Relaxed structures: V4MoCr3

In V4MoCr3, one Cr atom in 12 (14-fold site) was replaced by Mn, Fe or Co. All runs used one cell of 32 atoms, in which the atoms and the lattice relaxed.

V4MoCr3 (Pmmm), relaxed in r2SCAN:
{"group": "Pmmm", "cell": {"a": 2.948, "b": 4.177, "c": 8.263}, "sites": [["Cr", "1h", 0.5, 0.5, 0.5], ["Cr", "2s", 0.5, 0, 0.2568], ["Mo", "1f", 0.5, 0.5, 0], ["V", "1a", 0, 0, 0], ["V", "1c", 0, 0, 0.5], ["V", "2r", 0, 0.5, 0.2607]]}

V4MoCr3 (Pmmm), relaxed in PBEsol:
{"group": "Pmmm", "cell": {"a": 2.928, "b": 4.14, "c": 8.232}, "sites": [["Cr", "1h", 0.5, 0.5, 0.5], ["Cr", "2s", 0.5, 0, 0.2567], ["Mo", "1f", 0.5, 0.5, 0], ["V", "1a", 0, 0, 0], ["V", "1c", 0, 0, 0.5], ["V", "2r", 0, 0.5, 0.2599]]}

V4MoCr3 (Pmmm), relaxed in HSE06:
{"group": "Pmmm", "cell": {"a": 2.915, "b": 4.242, "c": 8.09}, "sites": [["Cr", "1h", 0.5, 0.5, 0.5], ["Cr", "2s", 0.5, 0, 0.257], ["Mo", "1f", 0.5, 0.5, 0], ["V", "1a", 0, 0, 0], ["V", "1c", 0, 0, 0.5], ["V", "2r", 0, 0.5, 0.2634]]}

Mn substituting for Cr (14-fold site) in V4MoCr3 (Pmmm), 1 in 12, relaxed in r2SCAN:
{"group": "Fmm2", "cell": {"a": 8.344, "b": 11.777, "c": 16.518}, "sites": [["Cr", "4a", 0, 0, 0.4966], ["Cr", "4a", 0, 0, 0.7533], ["Cr", "4a", 0, 0, 0.9969], ["Cr", "8b", 0.25, 0.25, 0.3748], ["Cr", "8c", 0, 0.2497, 0.2532], ["Cr", "8c", 0, 0.25, 0.4966], ["Cr", "8d", 0.2498, 0, 0.875], ["Mn", "4a", 0, 0, 0.2534], ["Mo", "8b", 0.25, 0.25, 0.1251], ["Mo", "8d", 0.25, 0, 0.1252], ["V", "8c", 0, 0.1242, 0.3745], ["V", "8c", 0, 0.1246, 0.1254], ["V", "8c", 0, 0.1251, 0.6254], ["V", "8c", 0, 0.1252, 0.8747], ["V", "16e", 0.2487, 0.1247, 0.2552], ["V", "16e", 0.2499, 0.1249, 0.4948]]}

Mn substituting for Cr (14-fold site) in V4MoCr3 (Pmmm), 1 in 12, relaxed in PBEsol:
{"group": "Fmm2", "cell": {"a": 8.276, "b": 11.696, "c": 16.452}, "sites": [["Cr", "4a", 0, 0, 0.4967], ["Cr", "4a", 0, 0, 0.7533], ["Cr", "4a", 0, 0, 0.9969], ["Cr", "8b", 0.25, 0.25, 0.3748], ["Cr", "8c", 0, 0.2496, 0.2532], ["Cr", "8c", 0, 0.25, 0.4967], ["Cr", "8d", 0.25, 0, 0.8749], ["Mn", "4a", 0, 0, 0.2533], ["Mo", "8b", 0.25, 0.25, 0.1251], ["Mo", "8d", 0.2498, 0, 0.1252], ["V", "8c", 0, 0.1244, 0.3745], ["V", "8c", 0, 0.1247, 0.1254], ["V", "8c", 0, 0.1251, 0.6253], ["V", "8c", 0, 0.1252, 0.8747], ["V", "16e", 0.249, 0.1248, 0.2549], ["V", "16e", 0.2499, 0.1249, 0.4951]]}

Mn substituting for Cr (14-fold site) in V4MoCr3 (Pmmm), 1 in 12, relaxed in HSE06:
{"group": "Fmm2", "cell": {"a": 8.446, "b": 11.66, "c": 16.208}, "sites": [["Cr", "4a", 0, 0, 0.4964], ["Cr", "4a", 0, 0, 0.7534], ["Cr", "4a", 0, 0, 0.9969], ["Cr", "8b", 0.25, 0.25, 0.3748], ["Cr", "8c", 0, 0.2498, 0.7533], ["Cr", "8c", 0, 0.2498, 0.4966], ["Cr", "8d", 0.2497, 0, 0.8751], ["Mn", "4a", 0, 0, 0.2532], ["Mo", "8b", 0.25, 0.25, 0.1251], ["Mo", "8d", 0.2496, 0, 0.625], ["V", "8c", 0, 0.1243, 0.3748], ["V", "8c", 0, 0.1246, 0.1251], ["V", "8c", 0, 0.1251, 0.6256], ["V", "8c", 0, 0.1252, 0.8745], ["V", "16e", 0.2476, 0.1246, 0.2565], ["V", "16e", 0.2498, 0.1249, 0.4935]]}

Fe substituting for Cr (14-fold site) in V4MoCr3 (Pmmm), 1 in 12, relaxed in r2SCAN:
{"group": "Fmm2", "cell": {"a": 8.341, "b": 11.77, "c": 16.515}, "sites": [["Cr", "4a", 0, 0, 0.4967], ["Cr", "4a", 0, 0, 0.7533], ["Cr", "4a", 0, 0, 0.997], ["Cr", "8b", 0.25, 0.25, 0.3746], ["Cr", "8c", 0, 0.2492, 0.253], ["Cr", "8c", 0, 0.2499, 0.4967], ["Cr", "8d", 0.2497, 0, 0.3748], ["Fe", "4a", 0, 0, 0.2533], ["Mo", "8b", 0.25, 0.25, 0.1251], ["Mo", "8d", 0.2493, 0, 0.1256], ["V", "8c", 0, 0.1244, 0.3747], ["V", "8c", 0, 0.1249, 0.1249], ["V", "8c", 0, 0.125, 0.6257], ["V", "8c", 0, 0.1252, 0.8746], ["V", "16e", 0.2492, 0.1251, 0.2553], ["V", "16e", 0.2498, 0.1246, 0.4949]]}

Fe substituting for Cr (14-fold site) in V4MoCr3 (Pmmm), 1 in 12, relaxed in PBEsol:
{"group": "Fmm2", "cell": {"a": 8.276, "b": 11.691, "c": 16.443}, "sites": [["Cr", "4a", 0, 0, 0.4967], ["Cr", "4a", 0, 0, 0.7533], ["Cr", "4a", 0, 0, 0.997], ["Cr", "8b", 0.25, 0.25, 0.3746], ["Cr", "8c", 0, 0.2491, 0.2531], ["Cr", "8c", 0, 0.2499, 0.4967], ["Cr", "8d", 0.2496, 0, 0.3748], ["Fe", "4a", 0, 0, 0.2533], ["Mo", "8b", 0.25, 0.25, 0.1251], ["Mo", "8d", 0.2493, 0, 0.1256], ["V", "8c", 0, 0.1245, 0.3748], ["V", "8c", 0, 0.125, 0.1248], ["V", "8c", 0, 0.125, 0.6256], ["V", "8c", 0, 0.1252, 0.8746], ["V", "16e", 0.2494, 0.1251, 0.255], ["V", "16e", 0.2498, 0.1247, 0.4952]]}

Fe substituting for Cr (14-fold site) in V4MoCr3 (Pmmm), 1 in 12, relaxed in HSE06:
{"group": "Fmm2", "cell": {"a": 8.436, "b": 11.66, "c": 16.216}, "sites": [["Cr", "4a", 0, 0, 0.4964], ["Cr", "4a", 0, 0, 0.7533], ["Cr", "4a", 0, 0, 0.9969], ["Cr", "8b", 0.25, 0.25, 0.3747], ["Cr", "8c", 0, 0.2497, 0.2533], ["Cr", "8c", 0, 0.2497, 0.4967], ["Cr", "8d", 0.2497, 0, 0.375], ["Fe", "4a", 0, 0, 0.2531], ["Mo", "8b", 0.25, 0.25, 0.1251], ["Mo", "8d", 0.2497, 0, 0.1253], ["V", "8c", 0, 0.1247, 0.3755], ["V", "8c", 0, 0.1249, 0.6261], ["V", "8c", 0, 0.1251, 0.1242], ["V", "8c", 0, 0.1251, 0.8743], ["V", "16e", 0.2478, 0.1251, 0.2564], ["V", "16e", 0.2497, 0.1245, 0.4937]]}

Co substituting for Cr (14-fold site) in V4MoCr3 (Pmmm), 1 in 12, relaxed in r2SCAN:
{"group": "Fmm2", "cell": {"a": 8.343, "b": 11.769, "c": 16.52}, "sites": [["Co", "4a", 0, 0, 0.2531], ["Cr", "4a", 0, 0, 0.4968], ["Cr", "4a", 0, 0, 0.7533], ["Cr", "4a", 0, 0, 0.997], ["Cr", "8b", 0.25, 0.25, 0.3744], ["Cr", "8c", 0, 0.2485, 0.253], ["Cr", "8c", 0, 0.2499, 0.4967], ["Cr", "8d", 0.2489, 0, 0.3747], ["Mo", "8b", 0.25, 0.25, 0.1251], ["Mo", "8d", 0.2484, 0, 0.126], ["V", "8c", 0, 0.1247, 0.6259], ["V", "8c", 0, 0.125, 0.8745], ["V", "8c", 0, 0.1252, 0.3756], ["V", "8c", 0, 0.1258, 0.1236], ["V", "16e", 0.2492, 0.1259, 0.7554], ["V", "16e", 0.2497, 0.1243, 0.4949]]}

Co substituting for Cr (14-fold site) in V4MoCr3 (Pmmm), 1 in 12, relaxed in PBEsol:
{"group": "Fmm2", "cell": {"a": 8.28, "b": 11.693, "c": 16.44}, "sites": [["Co", "4a", 0, 0, 0.253], ["Cr", "4a", 0, 0, 0.4967], ["Cr", "4a", 0, 0, 0.7533], ["Cr", "4a", 0, 0, 0.9969], ["Cr", "8b", 0.25, 0.25, 0.3744], ["Cr", "8c", 0, 0.2484, 0.253], ["Cr", "8c", 0, 0.2499, 0.4967], ["Cr", "8d", 0.249, 0, 0.3747], ["Mo", "8b", 0.25, 0.25, 0.1251], ["Mo", "8d", 0.2485, 0, 0.1259], ["V", "8c", 0, 0.1248, 0.6259], ["V", "8c", 0, 0.1251, 0.8745], ["V", "8c", 0, 0.1252, 0.3755], ["V", "8c", 0, 0.1257, 0.1236], ["V", "16e", 0.2491, 0.1259, 0.7551], ["V", "16e", 0.2497, 0.1245, 0.4952]]}

Co substituting for Cr (14-fold site) in V4MoCr3 (Pmmm), 1 in 12, relaxed in HSE06:
{"group": "Fmm2", "cell": {"a": 8.437, "b": 11.66, "c": 16.227}, "sites": [["Co", "4a", 0, 0, 0.253], ["Cr", "4a", 0, 0, 0.4965], ["Cr", "4a", 0, 0, 0.7533], ["Cr", "4a", 0, 0, 0.9969], ["Cr", "8b", 0.25, 0.25, 0.3746], ["Cr", "8c", 0, 0.2489, 0.2532], ["Cr", "8c", 0, 0.2497, 0.4967], ["Cr", "8d", 0.2488, 0, 0.3749], ["Mo", "8b", 0.25, 0.25, 0.1249], ["Mo", "8d", 0.2484, 0, 0.1258], ["V", "8c", 0, 0.1245, 0.6264], ["V", "8c", 0, 0.1248, 0.8742], ["V", "8c", 0, 0.1258, 0.3768], ["V", "8c", 0, 0.1261, 0.1224], ["V", "16e", 0.2496, 0.124, 0.4938], ["V", "16e", 0.2499, 0.1262, 0.7564]]}
